Computed properties of CsRb3P2I10 (Pmm2)

CsRb3P2I10 was built from Cs2PCl5 (I4mm) by replacing 75% of the Cs by Rb in an ordered pattern, then replacing Cl by I.

We optimised the atoms and lattice with plane-wave r2SCAN in our DFT code, keeping the symmetry. For comparison we relaxed it with the hybrid HSE06 (our DFT code) and PBEsol (our DFT code).

Computing times, on virtual CPUs of a shared AMD EPYC server
Method | k-points | One run
r2SCAN (our DFT code) | 4×4×3 | 2.4 min on 2 CPUs
PBEsol (our DFT code) | 4×4×3 | 97 s on 2 CPUs
HSE06 (our DFT code) | 2×2×2 | 92 s on 2 CPUs
DD-PBE0 (VASP) | 2×2×2 | not given
One run is the wall time to compute the 16-atom cell from scratch, at fixed geometry with those k-points, plus any analysis of its bands, orbitals and charges, which differs between methods. One run of DD-PBE0 (VASP) leaves out the run for its permittivity. Semilocal runs correct the energies, forces and stresses of HSE06 (our DFT code) for a coarse k-mesh, and a single run's time leaves them out.

Spin-orbit coupling is left out of the properties listed below, though the crystal holds I. The formation energy's elemental references include the I2 molecule and orthorhombic P. The HSE06 k-mesh is coarse, which can put its gap about 0.05 eV off.

The crystal is orthorhombic (Pmm2). Its primitive cell in extended XYZ format, in Å:
16
Lattice="0 8.5191 0 8.5062 0 0 0 0 -10.2269" pbc="T T T"
P 0 0 -2.4
P 4.253 4.26 -7.449
I 0 0 -10.147
I 4.253 4.26 -4.981
I 6.51 1.974 -2.672
I 2.274 6.264 -7.694
I 1.996 1.974 -2.672
I 6.232 6.264 -7.694
I 1.996 6.545 -2.672
I 6.232 2.255 -7.694
I 2.274 2.255 -7.694
I 6.51 6.545 -2.672
Cs 0 4.26 -0.065
Rb 4.253 0 -5.176
Rb 4.253 0 -0.056
Rb 0 4.26 -5.173

Property | Method and value
Band gap (eV) | r2SCAN gives 2.01, HSE06 gives 2.53, PBEsol gives 1.69
Formation energy (eV/atom) | r2SCAN gives −1.040, HSE06 gives −0.921, PBEsol gives −0.977
Volume per atom (Å³) | r2SCAN gives 46.32, HSE06 gives 47.08, PBEsol gives 43.39
Bulk modulus (GPa) | HSE06 gives 8

In r2SCAN the gap is indirect; the valence edge is mainly I p; the conduction edge is mainly P p and I p. r2SCAN+D4 in our DFT code has no result, as its dispersion term jumps near this geometry.

At 0 K, r2SCAN finds a vibration that is very soft or unstable.